Relaxed structures: U2Co2Sn

Films of U2Co2Sn with (100) faces were cut to different thicknesses. Each has the bulk's composition, and bare surfaces. The in-plane lattice was held at the bulk's, and all atoms relaxed.

U2Co2Sn (P4/mbm), spin-polarized, relaxed in PBEsol (VASP):
{"group": "P4/mbm", "cell": {"a": 7.216, "c": 3.343}, "sites": [["Co", "4h", 0.1361, 0.3639, 0.5], ["Sn", "2b", 0, 0, 0.5], ["U", "4g", 0.1637, 0.6637, 0]]}

U2Co2Sn (P4/mbm), spin-polarized, relaxed in optPBE-vdW (VASP) (doubtful):
{"group": "P4/mbm", "cell": {"a": 7.367, "c": 3.407}, "sites": [["Co", "4h", 0.1346, 0.3654, 0.5], ["Sn", "2b", 0, 0, 0.5], ["U", "4g", 0.1656, 0.6656, 0]]}

The (100) surface of U2Co2Sn (P4/mbm), 3.6 Å film, spin-polarized, relaxed in PBEsol (VASP):
5
Lattice="7.2162 0 0 0 3.3428 0 0 0 15.3619" pbc="T T F"
U 6.215 0 6.42
Co 1.147 1.671 7.184
Sn 3.608 1.671 7.681
Co 6.069 1.671 8.178
U 1.001 0 8.942

The (100) surface of U2Co2Sn (P4/mbm), 3.6 Å film, spin-polarized, relaxed in optPBE-vdW (VASP):
5
Lattice="7.3664 0 0 0 3.4086 0 0 0 15.3619" pbc="T T F"
U 6.38 0 6.332
Co 1.195 1.704 7.257
Sn 3.683 1.704 7.681
Co 6.171 1.704 8.105
U 0.986 0 9.03

The (100) surface of U2Co2Sn (P4/mbm), 7.2 Å film, spin-polarized, relaxed in PBEsol (VASP):
10
Lattice="7.2162 0 0 0 3.3428 0 0 0 18.9699" pbc="T T F"
U 6.15 0 6.69
Co 0.778 1.671 7.204
Sn 3.43 1.671 7.252
U 1.268 0 9.109
Co 6.414 1.671 9.051
U 4.876 0 9.861
Co 2.806 1.671 9.919
Sn 7.038 1.671 11.718
Co 4.386 1.671 11.766
U 2.542 0 12.28

The (100) surface of U2Co2Sn (P4/mbm), 7.2 Å film, spin-polarized, relaxed in optPBE-vdW (VASP):
10
Lattice="7.3664 0 0 0 3.4086 0 0 0 18.9699" pbc="T T F"
U 6.267 0 6.643
Co 0.807 1.704 7.168
Sn 3.48 1.704 7.191
U 1.29 0 9.12
Co 6.572 1.704 9.051
U 4.973 0 9.85
Co 2.889 1.704 9.918
Co 4.491 1.704 11.802
Sn 7.163 1.704 11.779
U 2.584 0 12.326

The (100) surface of U2Co2Sn (P4/mbm), 10.8 Å film, spin-polarized, relaxed in PBEsol (VASP):
15
Lattice="7.2162 0 0 0 3.3428 0 0 0 22.5779" pbc="T T F"
U 6.192 0 6.676
Co 0.947 1.671 7.204
Sn 3.578 1.671 7.16
Co 6.187 1.671 8.745
U 1.436 0 8.936
U 4.764 0 9.963
Co 2.673 1.671 10.372
Sn 0 1.671 11.289
Co 4.544 1.671 12.206
U 2.452 0 12.615
U 5.78 0 13.642
Co 1.029 1.671 13.833
Sn 3.638 1.671 15.418
Co 6.269 1.671 15.374
U 1.025 0 15.902
